Relaxed structures: FePdNi2

In FePdNi2, every Fe atom was replaced by Mn, Co or Pt. Each began in the structure of FePdNi2, and the atoms and the lattice relaxed within its symmetry.

FePdNi2 (R3m), spin-polarized, relaxed in PBEsol (VASP):
{"group": "R3m", "cell": {"a": 2.576, "c": 24.746}, "sites": [["Fe", "3a", 0, 0, 0.9958], ["Ni", "3a", 0, 0, 0.25], ["Ni", "3a", 0, 0, 0.5042], ["Pd", "3a", 0, 0, 0.75]]}

FePdNi2 (R3m), spin-polarized, relaxed in LDA (SIESTA):
{"group": "R3m", "cell": {"a": 2.548, "c": 24.445}, "sites": [["Fe", "3a", 0, 0, 0.9956], ["Ni", "3a", 0, 0, 0.25], ["Ni", "3a", 0, 0, 0.5044], ["Pd", "3a", 0, 0, 0.75]]}

MnPdNi2 (R3m), spin-polarized, not the ground state, relaxed in LDA (SIESTA) (doubtful):
{"group": "R3m", "cell": {"a": 2.522, "c": 24.299}, "sites": [["Mn", "3a", 0, 0, 0.9949], ["Ni", "3a", 0, 0, 0.2513], ["Ni", "3a", 0, 0, 0.5045], ["Pd", "3a", 0, 0, 0.7494]]}

CoPdNi2 (R3m), spin-polarized, relaxed in PBEsol (VASP):
{"group": "R3m", "cell": {"a": 2.558, "c": 24.603}, "sites": [["Co", "3a", 0, 0, 0.0047], ["Ni", "3a", 0, 0, 0.4956], ["Ni", "3a", 0, 0, 0.7494], ["Pd", "3a", 0, 0, 0.2503]]}

CoPdNi2 (R3m), spin-polarized, relaxed in LDA (SIESTA):
{"group": "R3m", "cell": {"a": 2.529, "c": 24.321}, "sites": [["Co", "3a", 0, 0, 0.9952], ["Ni", "3a", 0, 0, 0.2506], ["Ni", "3a", 0, 0, 0.5045], ["Pd", "3a", 0, 0, 0.7497]]}

PtPdNi2 (R3m), spin-polarized, relaxed in PBEsol (VASP):
{"group": "R3m", "cell": {"a": 2.657, "c": 25.257}, "sites": [["Ni", "3a", 0, 0, 0.2448], ["Ni", "3a", 0, 0, 0.5047], ["Pd", "3a", 0, 0, 0.7555], ["Pt", "3a", 0, 0, 0.995]]}

PtPdNi2 (R3m), spin-polarized, relaxed in LDA (SIESTA):
{"group": "R3m", "cell": {"a": 2.635, "c": 24.972}, "sites": [["Ni", "3a", 0, 0, 0.4952], ["Ni", "3a", 0, 0, 0.7553], ["Pd", "3a", 0, 0, 0.2443], ["Pt", "3a", 0, 0, 0.0051]]}

PtPdNi2 (R3m), held on the lattice of FePdNi2, spin-polarized, relaxed in PBEsol (VASP):
{"group": "R3m", "cell": {"a": 2.576, "c": 24.752}, "sites": [["Ni", "3a", 0, 0, 0.4953], ["Ni", "3a", 0, 0, 0.7554], ["Pd", "3a", 0, 0, 0.2444], ["Pt", "3a", 0, 0, 0.0049]]}

PtPdNi2 (R3m), held on the lattice of FePdNi2, spin-polarized, relaxed in LDA (SIESTA):
{"group": "R3m", "cell": {"a": 2.548, "c": 24.447}, "sites": [["Ni", "3a", 0, 0, 0.4953], ["Ni", "3a", 0, 0, 0.7555], ["Pd", "3a", 0, 0, 0.2442], ["Pt", "3a", 0, 0, 0.005]]}
